CdZn3SeTe3 (P4/mmm)

This crystal was derived from CdHg3SeTe3 (P4/mmm; itself made from HgTe by substitution) by replacing Hg by Zn.

Structure relaxed by PBEsol in the program Quantum ESPRESSO. Relaxed separately: the machine-learned potential PET-OMat-S.

Computing times, on virtual CPUs of a shared server
Method | k-points | One run
PBEsol (Quantum ESPRESSO) | 6×6×6 | 1.7 min on 6 CPUs
PET-OMat-S | n/a | under 1 s on 1 CPU
One run is the wall time to compute the 8-atom cell from scratch, at fixed geometry with those k-points, plus any analysis of its bands, orbitals and charges, which differs between methods.

A machine-learned potential finds that this structure, once disturbed, distorts and gains at least 272 meV per atom. The density of states is a broadened average over interpolated bands, and can be 20% or more from the value at the Fermi level itself.

Formation energy (eV/atom): PBEsol gives −0.193, PET-OMat-S gives −0.215
Volume per atom (Å³): PBEsol gives 22.78, PET-OMat-S gives 24.30
Bulk modulus (GPa): PET-OMat-S gives 53
Density of states at E_F (states/eV per atom): PBEsol gives 0.47

It has no band gap in PBEsol.

At 0 K, PET-OMat-S finds it unstable, with imaginary vibration at the zone centre (down to 103i cm⁻¹).

{"space_group": "P4/mmm (No. 123)", "abc_angstrom": [5.693, 5.693, 5.623], "angles": [90, 90, 90], "sites": [["Se", "1a", 0, 0, 0], ["Cd", "1b", 0, 0, 0.5], ["Te", "2e", 0, 0.5, 0.5], ["Te", "1c", 0.5, 0.5, 0], ["Zn", "2f", 0, 0.5, 0], ["Zn", "1d", 0.5, 0.5, 0.5]]}